Mo4CoRh (F-43m)

Mo4CoRh was modelled from Cr2Rh (Fd-3m) by making a 1 + 1 superlattice of Rh and Co (001) planes, then replacing Cr by Mo.

r2SCAN: meta-GGA DFT (our DFT code), gave the structure
HSE06: hybrid DFT (our DFT code), relaxed for itself
PBEsol: plane-wave DFT (our DFT code), relaxed for itself

Computing times, on virtual CPUs of a shared AMD EPYC server
Method | k-points | One run
r2SCAN (our DFT code) | 11×11×11 | 2.2 min on 1 CPU
PBEsol (our DFT code) | 11×11×11 | 69 s on 1 CPU
TPSS (VASP) | 11×11×11 | not given
MS-B86bl (VASP) | 11×11×11 | not given
HSE06 (our DFT code) | 9×9×9 | 56 s on 16 CPUs
One run is the wall time to compute the 6-atom cell from scratch, at fixed geometry with those k-points, plus any analysis of its bands, orbitals and charges, which differs between methods.

r2SCAN tends to overstate a metal's moments. HSE06 tends to make a metal's bands too wide and its moments too large, so a GGA is often nearer to measurement. The density of states is a broadened average over interpolated bands, and can be 20% or more from the value at the Fermi level itself. Bulk Mo4CoRh was computed with parallel spins. At its relaxed geometry under PBEsol, the lower of two antiparallel starts ends within 15 meV per magnetic atom, so the true order is left open. That test may not hold for r2SCAN, which finds much larger moments.

Formation energy (eV/atom): r2SCAN gives 0.440, HSE06 gives 0.383, PBEsol gives 0.441
Spin moment per atom (μB): r2SCAN gives 0.26, HSE06 gives 0.30, PBEsol gives 0.19
Volume per atom (Å³): r2SCAN gives 15.47, HSE06 gives 15.48, PBEsol gives 15.09
Bulk modulus (GPa): r2SCAN gives 216, HSE06 gives 211, PBEsol gives 227
Density of states at E_F (states/eV per atom): r2SCAN gives 0.69, HSE06 gives 0.59, PBEsol gives 0.87

It has no band gap in r2SCAN. It has none in HSE06 either.

At 0 K, PBEsol finds no imaginary vibration at the zone centre, though the machine-learned potential SevenNet-l3i5 finds a vibration that is very soft or unstable. In r2SCAN it is unstable against its elements.

{"space_group": "F-43m (No. 216)", "abc_angstrom": [7.187, 7.187, 7.187], "angles": [90, 90, 90], "sites": [["Mo", "16e", 0.1261, 0.1261, 0.6261], ["Co", "4a", 0, 0, 0], ["Rh", "4c", 0.25, 0.25, 0.25]]}